ZrWSi (P3m1)

This crystal was built from ZrWC (P3m1; itself made from Ta2C by substitution) by replacing C by Si.

How was it computed?
PBE: plane-wave DFT (VASP), gave the structure
SCAN: meta-GGA DFT (VASP), relaxed for itself

Computing times, on virtual CPUs of a shared server
Method | k-points | One run
PBE (VASP) | 11×11×6 | 33 s on 1 CPU
SCAN (VASP) | 11×11×6 | 1.9 min on 1 CPU
One run is the wall time to compute the 3-atom cell from scratch, at fixed geometry with those k-points, plus any analysis of its bands, orbitals and charges, which differs between methods.

The plasma energy is the unscreened one, from the bands' slopes on the Fermi surface, which was sampled on a fine grid of its own, and not on the k-mesh. It is not the plasmon's energy, which is shifted by transitions between bands. Among metals that have been measured, Drude fits to optical data mostly come within 10% of such values for simple and noble metals. They are up to about 40% lower for transition metals and their compounds, and lower still for strongly correlated ones. The mean over directions is a root mean square. Spin-orbit coupling can matter with W: in tests on metals with 5d elements, it lowered the plasma energy by 5% typically and 17% at most. The product ρλ of resistivity and mean free path follows from the Fermi surface alone, which was sampled on a fine grid of its own, and not on the k-mesh. It assumes one mean free path λ for all electrons, and gives neither ρ nor λ by itself. The smaller it is, the less resistivity a thin film's or wire's surfaces add. As a guide to real films it is rough: among metals that have been measured, fits to resistivity against thickness match it for some, and are larger for most, at times tenfold. The mean over directions is a harmonic one, and can be far from the value in any one direction: here the values in the basal plane and along c differ by a factor of up to 2.1. Spin-orbit coupling can matter with W: in tests on W and Pt, it raised ρλ by 10 to 25%.

Where are the atoms?
data_ZrWSi
_symmetry_space_group_name_H-M 'P3m1'
_symmetry_Int_Tables_number 156
_cell_length_a 3.366
_cell_length_b 3.366
_cell_length_c 5.594
_cell_angle_alpha 90
_cell_angle_beta 90
_cell_angle_gamma 120
loop_
_atom_site_label
_atom_site_fract_x
_atom_site_fract_y
_atom_site_fract_z
Si1 0 0 0.9793
Zr1 0.3333 0.6667 0.3174
W1 0.6667 0.3333 0.7033

What is known of its stability?
At 0 K, PBE finds no imaginary vibration at the zone centre. In PBE it is unstable against its elements.

What does the calculation predict?
Method | Formation energy (eV/atom) | Volume per atom (Å³) | Drude plasma energy (mean over directions), in eV | Resistivity times mean free path, ρλ (mean over directions), in 10⁻¹⁶ Ω m²
PBE | 0.038 | 18.29 | 3.87 | 15.4
SCAN | 0.081 | 17.93 | n/a | n/a

It has no band gap in PBE, and the states at the Fermi level are mainly W d and Zr d. The machine-learned potential SevenNet-0 has no result, as it relaxes the crystal to another structure.